Crystal record: Y3Pd3Al2Cd (Amm2)

Y3Pd3Al2Cd was built from YPdZn (P-62m) by replacing 33.3% of the Zn by Cd in an ordered pattern, then replacing Zn by Al.

r2SCAN: meta-GGA DFT (VASP), gave the structure
PBEsol: plane-wave DFT (GPAW), relaxed for itself
PET-OMat-S: machine-learned potential, relaxed for itself

Computing times, on virtual CPUs of a shared AMD EPYC server
Method | k-points | One run
r2SCAN (VASP) | 5×5×8 | not given
r2SCAN (GPAW) | 5×5×8 | 3.9 min on 8 CPUs
PBEsol (GPAW) | 5×5×8 | 2 min on 4 CPUs
PET-OMat-S | n/a | under 1 s on 1 CPU
One run is the wall time to compute the 9-atom cell from scratch, at fixed geometry with those k-points, plus any analysis of its bands, orbitals and charges, which differs between methods.

The density of states is a broadened average over interpolated bands, and can be 20% or more from the value at the Fermi level itself.

The crystal is orthorhombic (Amm2). Its primitive cell in extended XYZ format, in Å:
9
Lattice="7.5274 0 0 -3.7637 6.3222 0 0 0 3.8706" pbc="T T T"
Cd 5.648 0 1.935
Al 0.93 1.538 1.935
Al -2.834 4.784 1.935
Y 3.085 0 0
Y 2.207 3.703 0
Y -1.557 2.619 0
Pd 0.18 0 0
Pd -0.066 4.137 1.935
Pd 3.698 2.185 1.935

Formation energy (eV/atom): r2SCAN gives −0.866, PBEsol gives −0.836, PET-OMat-S gives −0.833
Volume per atom (Å³): r2SCAN gives 20.47, PBEsol gives 19.88, PET-OMat-S gives 20.71
Bulk modulus (GPa): PET-OMat-S gives 88
Density of states at E_F (states/eV per atom): r2SCAN gives 0.62, PBEsol gives 0.67

It has no band gap in r2SCAN.

At 0 K, PET-OMat-S finds no imaginary vibration in a supercell of 18 atoms.